Relaxed structures from a DFT study of Au on In's site in ZnInGaO4 (R3m); ordered model

They can include metastable forms, forms that only their symmetry keeps from distorting, and reference structures, such as a clean host or a free molecule. Many lattices were held, and may come from another functional.

A supercell with the defect (1 Au, 9 Ga, 8 In, 36 O and 9 Zn atoms, charge +2), relaxed in r2SCAN:
63
Lattice="-4.9757 -8.6182 0 -9.9514 0 0 3.3171 -3.8303 -8.603" pbc="T T T"
Zn -6.63 -9.572 -8.597
Zn -3.327 -9.551 -8.597
Zn -4.958 -6.723 -8.599
Zn -1.676 -6.713 -8.556
O -1.669 -10.513 -8.105
O 0.004 -7.666 -8.053
O -4.964 -4.807 -8.105
O -1.661 -4.781 -8.053
O 1.65 -4.792 -8.082
O -8.298 -10.536 -8.035
O -4.959 -10.527 -8.03
O -3.333 -7.669 -8.011
O -6.619 -7.648 -8.03
O -6.63 -3.83 -6.171
Ga -11.609 -10.555 -6.147
Ga -8.302 -10.541 -6.064
Ga -4.966 -10.539 -6.053
O -6.635 -9.577 -6.057
Ga -9.955 -7.659 -6.08
Ga -6.633 -7.651 -6.053
Ga -3.311 -7.658 -6.052
O -1.657 -6.704 -6.113
Ga -8.274 -4.778 -6.142
Ga -4.993 -4.778 -6.148
Ga -1.658 -4.794 -6.08
O -9.984 -9.591 -6.036
O -3.284 -9.594 -6.02
O -8.295 -6.675 -6.036
O -4.973 -6.667 -6.018
O -3.345 -3.853 -6.037
O 0.025 -3.849 -6.036
O -9.959 -7.654 -4.124
O -3.304 -7.655 -4.116
O -6.637 -7.642 -4.086
O -1.656 -4.799 -4.124
O -8.159 -4.71 -4.069
O -5.109 -4.703 -4.069
O -6.628 -2.075 -4.07
O -3.332 -1.925 -4.092
O 0.015 -1.928 -4.087
In -13.272 -9.563 -3.064
In -9.943 -9.561 -3.065
In -8.307 -6.716 -3.06
In -4.965 -6.714 -3.064
In -9.969 -3.838 -3.061
In -3.299 -3.833 -3.064
In -6.634 -9.576 -3.037
In -11.605 -6.702 -3.038
Au -6.632 -3.83 -3.039
O -11.605 -8.644 -2.018
O -8.298 -8.613 -1.984
O -4.969 -8.615 -1.998
O -9.926 -5.732 -1.991
O -3.335 -5.731 -2.018
O -6.639 -5.598 -2.016
O -8.168 -2.953 -2.019
O -5.101 -2.948 -2.007
O -1.656 -2.881 -1.984
Zn -11.601 -8.611 -0.039
Zn -8.297 -8.609 -0.014
Zn -4.978 -8.619 -0.035
Zn -3.307 -5.74 -0.039
Zn -11.604 -2.88 -0.013

A supercell with the defect (1 Au, 25 Ga, 24 In, 100 O and 25 Zn atoms, charge +2), relaxed in r2SCAN:
175
Lattice="-8.2929 -4.7879 8.603 0 9.5758 8.603 -8.2929 4.7879 -8.603" pbc="T T T"
Ga -9.928 3.844 -6.146
Ga -6.658 3.844 -6.145
O -8.293 4.788 -6.133
Ga -8.293 6.676 -6.146
O -9.817 3.909 -4.05
O -6.769 3.909 -4.05
O -8.293 6.547 -4.05
In -13.276 1.911 -3.068
In -3.309 1.91 -3.068
In -8.293 10.542 -3.068
In -9.966 1.897 -3.047
In -6.619 1.897 -3.047
In -11.633 4.784 -3.047
Au -8.293 4.788 -3.021
In -4.952 4.784 -3.047
In -9.96 7.683 -3.047
In -6.626 7.683 -3.047
O -11.594 2.882 -2
O -4.991 2.882 -2
O -8.293 3.018 -1.999
O -9.826 5.673 -1.999
O -6.759 5.673 -1.999
O -8.293 8.6 -2
Zn -9.958 -0.004 0.006
Zn -6.627 -0.004 0.006
Zn -11.625 2.864 -0.007
Zn -8.293 2.889 0.048
Zn -4.96 2.864 -0.007
Zn -9.937 5.738 0.048
Zn -6.648 5.738 0.048
Zn -8.293 8.636 -0.007
O -9.951 1.927 0.541
O -6.634 1.927 0.541
O -11.6 4.782 0.542
O -4.986 4.782 0.542
O -9.941 7.655 0.542
O -6.645 7.655 0.542
O -13.288 1.904 0.579
O -3.297 1.904 0.579
O -8.293 4.788 0.58
O -8.293 10.557 0.579
Ga -11.62 -0.958 2.525
Ga -8.293 -0.954 2.522
Ga -4.965 -0.958 2.525
O -9.962 0.004 2.502
O -6.623 0.004 2.502
Ga -13.288 1.904 2.548
Ga -9.958 1.915 2.535
Ga -6.627 1.915 2.535
Ga -3.297 1.904 2.547
O -11.63 2.861 2.515
O -8.293 2.868 2.504
O -4.955 2.861 2.515
Ga -14.933 4.78 2.525
Ga -11.614 4.782 2.535
Ga -4.971 4.782 2.535
Ga -1.652 4.78 2.525
O -13.271 5.734 2.502
O -9.956 5.748 2.504
O -6.63 5.748 2.504
O -3.315 5.734 2.502
Ga -13.265 7.659 2.522
Ga -9.948 7.667 2.535
Ga -6.637 7.667 2.535
Ga -3.32 7.659 2.522
O -11.601 8.626 2.502
O -8.293 8.642 2.516
O -4.984 8.626 2.502
Ga -11.606 10.543 2.525
Ga -4.98 10.543 2.525
Ga -8.293 10.557 2.547
O -13.312 -0.02 2.586
O -3.274 -0.02 2.586
O -14.966 2.845 2.587
O -1.619 2.845 2.586
Ga -8.293 4.788 2.56
O -9.947 11.539 2.586
O -6.638 11.539 2.586
O -11.618 -0.955 4.48
O -4.967 -0.955 4.48
O -8.293 -0.947 4.472
O -13.287 1.904 4.518
O -9.956 1.917 4.488
O -6.629 1.917 4.489
O -3.298 1.904 4.518
O -14.929 4.779 4.48
O -11.61 4.783 4.488
O -8.293 4.788 4.494
O -4.975 4.783 4.488
O -1.656 4.779 4.48
O -13.259 7.655 4.471
O -9.947 7.664 4.488
O -6.638 7.664 4.488
O -3.326 7.655 4.471
O -11.603 10.54 4.479
O -4.982 10.54 4.479
O -8.293 10.556 4.518
In -8.293 -2.871 5.522
In -14.926 8.617 5.522
In -1.66 8.617 5.522
In -9.947 0.004 5.554
In -6.638 0.004 5.554
In -11.603 2.877 5.575
In -8.293 2.872 5.573
In -4.983 2.877 5.574
In -13.263 5.747 5.554
In -9.952 5.746 5.573
In -6.633 5.746 5.573
In -3.322 5.747 5.554
In -11.609 8.613 5.554
In -8.293 8.61 5.574
In -4.977 8.613 5.554
O -9.955 -1.917 6.597
O -6.63 -1.917 6.597
O -11.626 0.953 6.63
O -8.293 0.95 6.626
O -4.96 0.953 6.63
O -13.28 3.819 6.63
O -9.952 3.83 6.628
O -6.634 3.83 6.628
O -3.305 3.819 6.63
O -14.931 6.701 6.597
O -11.616 6.707 6.626
O -8.293 6.704 6.628
O -4.969 6.707 6.626
O -1.655 6.701 6.597
O -13.268 9.58 6.597
O -9.947 9.592 6.63
O -6.638 9.592 6.63
O -3.317 9.58 6.597
Zn -9.954 -1.921 8.555
Zn -6.631 -1.921 8.555
Zn -8.293 0.946 8.6
Zn -11.602 0.954 8.609
Zn -4.983 0.954 8.609
Zn -13.268 3.839 8.609
Zn -9.951 3.831 8.601
Zn -6.634 3.831 8.601
Zn -3.317 3.839 8.609
Zn -14.934 6.704 8.555
Zn -11.62 6.709 8.6
Zn -8.293 6.703 8.601
Zn -4.965 6.709 8.6
Zn -1.652 6.704 8.555
Zn -13.272 9.582 8.555
Zn -3.313 9.582 8.555
O -8.293 -2.876 9.121
O -14.93 8.62 9.121
O -1.655 8.62 9.12
O -9.952 -0.032 9.167
O -6.633 -0.032 9.167
O -11.616 2.869 9.157
O -8.293 2.862 9.152
O -4.969 2.869 9.157
O -13.296 5.761 9.167
O -9.961 5.751 9.152
O -6.625 5.751 9.152
O -3.289 5.761 9.167
O -11.637 8.635 9.166
O -8.293 8.626 9.157
O -4.949 8.635 9.166
O -8.293 0.95 11.11
Ga -8.293 2.872 11.117
O -9.954 3.829 11.106
O -6.631 3.829 11.106
Ga -9.952 5.746 11.117
Ga -6.633 5.746 11.117
O -11.616 6.707 11.111
O -8.293 6.707 11.106
O -4.969 6.707 11.11
O -8.293 2.869 13.066
O -9.954 5.747 13.066
O -6.631 5.747 13.066
O -8.293 4.788 15.181
Zn -8.293 4.788 17.13

A supercell with the defect (1 Au, 9 Ga, 8 In, 36 O and 9 Zn atoms, charge +2), relaxed in HSE06:
63
Lattice="-4.9688 -8.6062 0 -9.9376 0 0 3.3125 -3.825 -8.6122" pbc="T T T"
Zn -6.621 -9.559 -8.611
Zn -3.325 -9.535 -8.608
Zn -4.952 -6.716 -8.609
Zn -1.676 -6.704 -8.564
O -1.666 -10.499 -8.11
O -4.957 -4.798 -8.111
O 1.649 -4.784 -8.089
O -8.287 -10.521 -8.035
O -4.953 -10.512 -8.028
O -3.329 -7.658 -8.006
O 0.004 -7.655 -8.05
O -6.612 -7.638 -8.028
O -1.66 -4.774 -8.05
Ga -11.592 -10.541 -6.162
Ga -8.261 -4.77 -6.155
Ga -4.987 -4.769 -6.162
O -6.62 -3.823 -6.172
Ga -8.292 -10.526 -6.067
Ga -4.959 -10.526 -6.055
Ga -9.942 -7.648 -6.082
Ga -6.625 -7.638 -6.055
Ga -3.306 -7.647 -6.052
O -1.655 -6.693 -6.107
Ga -1.656 -4.787 -6.082
O -9.973 -9.58 -6.033
O -6.626 -9.564 -6.049
O -3.276 -9.584 -6.017
O -8.284 -6.66 -6.033
O -4.968 -6.652 -6.016
O -3.345 -3.848 -6.033
O 0.028 -3.845 -6.033
O -9.943 -7.644 -4.126
O -6.628 -7.628 -4.085
O -3.302 -7.644 -4.118
O -1.654 -4.79 -4.126
O -8.131 -4.693 -4.057
O -5.118 -4.687 -4.056
O -6.619 -2.09 -4.057
O -3.33 -1.923 -4.09
O 0.017 -1.926 -4.086
In -13.252 -9.55 -3.075
In -9.93 -9.548 -3.075
In -11.588 -6.691 -3.051
In -8.296 -6.704 -3.07
In -4.958 -6.702 -3.074
In -9.954 -3.833 -3.07
In -3.295 -3.827 -3.074
In -6.625 -9.563 -3.046
Au -6.623 -3.824 -3.041
O -11.589 -8.631 -2.035
O -8.288 -8.6 -1.999
O -4.961 -8.602 -2.016
O -9.912 -5.723 -2.008
O -3.33 -5.722 -2.035
O -6.63 -5.574 -2.036
O -8.143 -2.956 -2.037
O -5.108 -2.951 -2.026
O -1.653 -2.878 -1.999
Zn -11.583 -8.598 -0.047
Zn -8.287 -8.596 -0.021
Zn -4.971 -8.606 -0.047
Zn -3.302 -5.731 -0.047
Zn -1.651 -2.877 -0.021

A supercell with the defect (1 Au, 9 Ga, 8 In, 36 O and 9 Zn atoms, charge +2), relaxed in PBEsol:
63
Lattice="-4.9748 -8.6167 0 -9.9497 0 0 3.3166 -3.8296 -8.5971" pbc="T T T"
Zn -6.629 -9.569 -8.588
Zn -3.327 -9.547 -8.596
Zn -1.677 -6.712 -8.554
O -1.669 -10.51 -8.104
O 0.004 -7.664 -8.05
O -4.962 -4.806 -8.105
O -1.661 -4.779 -8.05
O 1.65 -4.791 -8.082
O -8.298 -10.534 -8.03
O -4.956 -10.525 -8.027
O -3.334 -7.668 -8.006
O -6.618 -7.644 -8.027
O -6.628 -3.828 -6.172
Ga -11.606 -10.553 -6.146
Ga -8.301 -10.538 -6.059
O -6.633 -9.575 -6.059
Ga -9.954 -7.656 -6.076
O -1.657 -6.702 -6.114
Ga -8.272 -4.777 -6.14
Ga -4.992 -4.777 -6.147
Ga -1.658 -4.793 -6.076
Ga -4.964 -10.537 -6.048
O -9.984 -9.589 -6.029
O -3.281 -9.593 -6.012
Ga -3.31 -7.656 -6.047
Ga -6.632 -7.648 -6.048
O -8.294 -6.672 -6.03
O -4.973 -6.664 -6.008
O -3.346 -3.853 -6.029
O 0.026 -3.849 -6.029
O -9.958 -7.651 -4.119
O -3.303 -7.652 -4.111
O -6.638 -7.643 -4.081
O -1.656 -4.799 -4.119
O -8.153 -4.706 -4.059
O -5.113 -4.697 -4.06
O -6.627 -2.081 -4.062
O -3.329 -1.922 -4.087
O 0.012 -1.926 -4.082
In -13.269 -9.562 -3.063
In -9.943 -9.56 -3.063
In -8.306 -6.713 -3.056
In -4.965 -6.711 -3.063
In -9.967 -3.838 -3.058
In -3.3 -3.832 -3.062
In -6.633 -9.574 -3.03
In -11.603 -6.7 -3.031
Au -6.632 -3.829 -3.034
O -11.603 -8.641 -2.015
O -8.299 -8.611 -1.982
O -4.968 -8.613 -1.997
O -9.927 -5.731 -1.985
O -3.334 -5.73 -2.015
O -6.639 -5.592 -2.017
O -8.164 -2.955 -2.019
O -5.105 -2.949 -2.008
O -1.656 -2.882 -1.981
Zn -11.599 -8.608 -0.039
Zn -8.296 -8.606 -0.014
Zn -4.977 -8.617 -0.037
Zn -3.307 -5.738 -0.04
Zn -11.602 -2.88 -0.013
Zn -8.274 -2.892 -0.002
